KZnWNbO6 (F-43m)

This crystal was modelled from KCaWNbO6 (F-43m) by replacing Ca by Zn.

Method
The geometry is from r2SCAN (VASP, 520 eV cutoff) under symmetry constraints. Values from PBE (VASP) and the machine-learned potential PET-OMat-S follow a separate relaxation.

Computing times, on virtual CPUs of a shared server
Method | k-points | One run
r2SCAN (VASP) | 7×7×7 | 4.8 min on 2 CPUs
PBE (VASP) | 7×7×7 | 2 min on 1 CPU
PET-OMat-S | n/a | under 1 s on 1 CPU
One run is the wall time to compute the 10-atom cell from scratch, at fixed geometry with those k-points, plus any analysis of its bands, orbitals and charges, which differs between methods.

A machine-learned potential finds that this structure, once disturbed, distorts and gains at least 74 meV per atom. The density of states is a broadened average over interpolated bands, and can be 20% or more from the value at the Fermi level itself.

Structure
The crystal is cubic (F-43m). Its primitive cell in POSCAR format:
KZnWNbO6
1.0
0 3.948 3.948
3.948 0 3.948
3.948 3.948 0
O K Zn Nb W
6 1 1 1 1
Direct
0.7462 0.2538 0.2538
0.2538 0.7462 0.7462
0.2538 0.7462 0.2538
0.7462 0.2538 0.7462
0.2538 0.2538 0.7462
0.7462 0.7462 0.2538
0.25 0.25 0.25
0.75 0.75 0.75
0 0 0
0.5 0.5 0.5

Stability
At 0 K, PET-OMat-S finds it unstable, with imaginary vibration at the zone centre (down to 48i cm⁻¹).

Properties
Property | Method and value
Formation energy (eV/atom) | r2SCAN gives −2.176, PBE gives −1.988
Volume per atom (Å³) | r2SCAN gives 12.31, PBE gives 12.58, PET-OMat-S gives 12.96
Density of states at E_F (states/eV per atom) | r2SCAN gives 0.30, PBE gives 0.31

It has no band gap in r2SCAN, and the states at the Fermi level are mainly W d, Zn s and Nb d.